Relaxed structures: CuAl4

In CuAl4, one Cu atom in 5 was replaced by Fe or Ni. All runs used one cell of 25 atoms, in which the atoms and the lattice relaxed.

Fe substituting for Cu in CuAl4 (I4/mmm), 1 in 5, relaxed in PBE (VASP):
{"group": "I4/m", "cell": {"a": 6.315, "c": 19.009}, "sites": [["Al", "4e", 0, 0, 0.0895], ["Al", "4e", 0, 0, 0.3026], ["Al", "16i", 0.0946, 0.7055, 0.4147], ["Al", "16i", 0.1016, 0.6978, 0.1952], ["Cu", "8h", 0.103, 0.7056, 0], ["Fe", "2b", 0, 0, 0.5]]}

Ni substituting for Cu in CuAl4 (I4/mmm), 1 in 5, relaxed in PBE (VASP):
{"group": "I4/m", "cell": {"a": 6.34, "c": 18.918}, "sites": [["Al", "4e", 0, 0, 0.0893], ["Al", "4e", 0, 0, 0.3026], ["Al", "16i", 0.0975, 0.7037, 0.4132], ["Al", "16i", 0.1012, 0.699, 0.1957], ["Cu", "8h", 0.0997, 0.702, 0], ["Ni", "2b", 0, 0, 0.5]]}
